Relaxed structures: Ca2Si

One point defect at a time was put into Ca2Si: Si vacancy; Ca vacancy (3-fold site). The perfect cell has 24 atoms. Its lattice was held, and the atoms relaxed.

Ca2Si (Pnma), relaxed in r2SCAN:
{"group": "Pnma", "cell": {"a": 7.618, "b": 4.818, "c": 9.005}, "sites": [["Ca", "4c", 0.0193, 0.25, 0.8224], ["Ca", "4c", 0.1538, 0.25, 0.425], ["Si", "4c", 0.2466, 0.75, 0.6041]]}

A neutral Ca vacancy (3-fold site) in Ca2Si (Pnma), 24-atom cell, spin-polarized, relaxed in r2SCAN:
23
Lattice="-7.6175 4.8179 0 7.6175 4.8179 0 0 -4.8179 -9.0048" pbc="T T T"
Ca 2.417 -1.344 -8.257
Ca -5.201 -1.065 -8.257
Si -2.065 -1.11 -8.082
Si -2.065 3.519 -8.082
Ca 0.091 1.204 -7.422
Ca 3.887 1.204 -6.106
Ca -3.569 1.204 -6.049
Ca -1.049 -1.389 -5.323
Si 1.995 -1.162 -5.34
Si 1.995 3.571 -5.34
Ca -1.049 3.798 -5.323
Ca 1.136 1.204 -3.886
Ca 1.275 6.022 -3.853
Si -1.851 1.204 -3.542
Si -1.835 6.022 -3.503
Ca -3.903 3.612 -2.851
Ca 3.715 3.615 -2.851
Ca -0.173 3.631 -1.69
Ca -0.173 8.414 -1.69
Si 1.994 1.204 -1.128
Si 1.902 6.022 -0.87
Ca -2.64 6.022 -0.687
Ca 5.017 6.022 -0.552

A neutral Ca vacancy (3-fold site) in Ca2Si (Pnma), 24-atom cell, spin-polarized, relaxed in PBEsol (doubtful):
23
Lattice="-7.458 4.7872 0 7.458 4.7872 0 0 -4.7872 -8.9331" pbc="T T T"
Ca 2.274 -1.362 -8.18
Ca -5.184 -1.031 -8.18
Si -2.052 -1.073 -8.013
Si -2.052 3.466 -8.013
Ca 0.045 1.197 -7.386
Ca 3.825 1.197 -6.152
Ca -3.477 1.197 -6.073
Ca -1.045 -1.381 -5.283
Si 2.013 -1.156 -5.285
Si 2.013 3.549 -5.285
Ca -1.045 3.775 -5.283
Ca 1.282 5.984 -3.866
Ca 1.197 1.197 -3.842
Si -1.802 1.197 -3.513
Si -1.803 5.984 -3.466
Ca -3.822 3.541 -2.748
Ca 3.636 3.639 -2.748
Ca -0.16 3.682 -1.716
Ca -0.16 8.286 -1.716
Si 1.783 1.197 -1.063
Si 1.924 5.984 -0.882
Ca -2.712 5.984 -0.694
Ca 5.177 5.984 -0.494
